Cu4SnGeS2Te4 (Pmm2)

This crystal was built from Cu2GeSTe2 (Imm2) by making a 1 + 1 superlattice of Ge and Sn (010) planes (on the ordered crystal's own axes).

Method
We optimised the atoms and lattice with plane-wave r2SCAN in our DFT code, keeping the symmetry. For comparison we relaxed it with the hybrid HSE06 (our DFT code), PBEsol (our DFT code) and the machine-learned potential PET-OMat-S.

Computing times, on virtual CPUs of a shared AMD EPYC server
Method | k-points | One run
r2SCAN (our DFT code) | 8×6×3 | 3.8 min on 1 CPU
r2SCAN (VASP) | 8×6×3 | not given
PBEsol (our DFT code) | 8×6×3 | 2.2 min on 1 CPU
r2SCAN+SOC (our DFT code) | 8×6×3 | 2.8 min on 4 CPUs
HSE06 (our DFT code) | 8×6×3 | 1.7 min on 8 CPUs
PET-OMat-S | n/a | under 1 s on 1 CPU
One run is the wall time to compute the 12-atom cell from scratch, at fixed geometry with those k-points, plus any analysis of its bands, orbitals and charges, which differs between methods.

The formation energy's elemental references include the S8 molecule. HSE06 tends to make a metal's bands too wide and its moments too large, so a GGA is often nearer to measurement. The density of states is a broadened average over interpolated bands, and can be 20% or more from the value at the Fermi level itself.

Structure
data_Cu4SnGeS2Te4
_symmetry_space_group_name_H-M 'Pmm2'
_symmetry_Int_Tables_number 25
_cell_length_a 4.213
_cell_length_b 12.417
_cell_length_c 5.661
_cell_angle_alpha 90
_cell_angle_beta 90
_cell_angle_gamma 90
loop_
_atom_site_label
_atom_site_fract_x
_atom_site_fract_y
_atom_site_fract_z
S1 0.5 0 0.6993
S2 0 0.5 0.2413
Cu1 0 0.3556 0.9976
Cu2 0.5 0.1591 0.4981
Sn1 0 0 0.9622
Ge1 0.5 0.5 0.4581
Te1 0 0.1814 0.2477
Te2 0.5 0.3333 0.7453

Properties
Formation energy (eV/atom): r2SCAN gives −0.206, HSE06 gives −0.242, PBEsol gives −0.149, PET-OMat-S gives −0.169
Volume per atom (Å³): r2SCAN gives 24.68, HSE06 gives 24.88, PBEsol gives 24.07, PET-OMat-S gives 25.29
Bulk modulus (GPa): PET-OMat-S gives 52
Density of states within 0.4 eV of E_F (states/eV per atom): r2SCAN gives 0.27, HSE06 gives 0.14, PBEsol gives 0.29

It has no band gap in r2SCAN, and the states at the Fermi level are mainly Te p and Cu d. It has none in HSE06 either.

Stability
At 0 K, PET-OMat-S finds no imaginary vibration in a supercell of 48 atoms.